Hexagonal Al3V3P8 from first principles

Al3V3P8 was built from Al3V3N8 (P-6; itself made from Si3N4 by substitution) by replacing N by P.

PBEsol: plane-wave DFT (VASP), gave the structure

Computing times, on virtual CPUs of a shared server
Method | k-points | One run
PBEsol (VASP) | 4×4×8 | 2.5 min on 2 CPUs
One run is the wall time to compute the 14-atom cell from scratch, at fixed geometry with those k-points, plus any analysis of its bands, orbitals and charges, which differs between methods.

An atom moved by 1.0 Å as the cell relaxed, so its bonds may not be those that it was built with. A machine-learned potential finds that this structure, once disturbed, distorts and gains at least 179 meV per atom. The density of states is a broadened average over interpolated bands, and can be 20% or more from the value at the Fermi level itself. The formation energy's elemental references include orthorhombic P.

The crystal is hexagonal (P-6). Its primitive cell in extended XYZ format, in Å:
14
Lattice="9.3678 0 0 -4.6839 8.1128 0 0 0 3.5863" pbc="T T T"
P 0 5.409 1.793
P 4.684 2.704 0
P -2.42 5.143 1.793
P -2.601 8.009 0
P 3.553 6.36 0
P 1.44 3.445 1.793
P -0.952 1.856 0
P 0.98 7.637 1.793
Al 2.428 2.247 0
Al 5.415 4.887 0
Al 6.208 0.98 0
V -1.404 7.289 1.793
V -0.927 3.252 1.793
V 2.331 5.684 1.793

Property | PBEsol
Formation energy (eV/atom) | −0.074
Volume per atom (Å³) | 19.47
Density of states within 0.4 eV of E_F (states/eV per atom) | 0.46

It has no band gap in PBEsol, and the states at the Fermi level are mainly V d. The machine-learned potential MACE-MPA-0 has no result, as it relaxes the crystal to another structure.